Relaxed structures: Au2PbSnO4

In Au2PbSnO4, every Pb atom was replaced by Zn or Sr. Each began in the structure of Au2PbSnO4, and the atoms and the lattice relaxed within its symmetry.

Au2PbSnO4 (P-3m1), unstable to distortion according to a learned potential, relaxed in LDA (GPAW) (doubtful):
{"group": "P-3m1", "cell": {"a": 3.449, "c": 12.493}, "sites": [["Au", "2d", "1/3", "2/3", 0.2578], ["O", "2d", "1/3", "2/3", 0.0985], ["O", "2d", "1/3", "2/3", 0.4225], ["Pb", "1a", 0, 0, 0], ["Sn", "1b", 0, 0, 0.5]]}

Au2ZnSnO4 (P-3m1), unstable to distortion according to a learned potential, relaxed in LDA (GPAW) (doubtful):
{"group": "P-3m1", "cell": {"a": 3.155, "c": 12.397}, "sites": [["Au", "2d", "1/3", "2/3", 0.2381], ["O", "2d", "1/3", "2/3", 0.0784], ["O", "2d", "1/3", "2/3", 0.413], ["Sn", "1b", 0, 0, 0.5], ["Zn", "1a", 0, 0, 0]]}

Au2SrSnO4 (P-3m1), unstable to distortion according to a learned potential, relaxed in LDA (GPAW) (doubtful):
{"group": "P-3m1", "cell": {"a": 3.505, "c": 12.302}, "sites": [["Au", "2d", "1/3", "2/3", 0.2607], ["O", "2d", "1/3", "2/3", 0.104], ["O", "2d", "1/3", "2/3", 0.4283], ["Sn", "1b", 0, 0, 0.5], ["Sr", "1a", 0, 0, 0]]}
